Relaxed structures: Ti3VCo4

In Ti3VCo4, a fraction x of the V atoms was replaced by Nb. Every composition used one cell of 16 atoms with 2 of these sites, and the atoms and the lattice relaxed.

Ti3NbCo4 (P4/mmm), relaxed in PBEsol (VASP):
{"group": "P4/mmm", "cell": {"a": 2.892, "c": 12.251}, "sites": [["Co", "2h", 0.5, 0.5, 0.1195], ["Co", "2h", 0.5, 0.5, 0.3516], ["Nb", "1b", 0, 0, 0.5], ["Ti", "1a", 0, 0, 0], ["Ti", "2g", 0, 0, 0.2432]]}
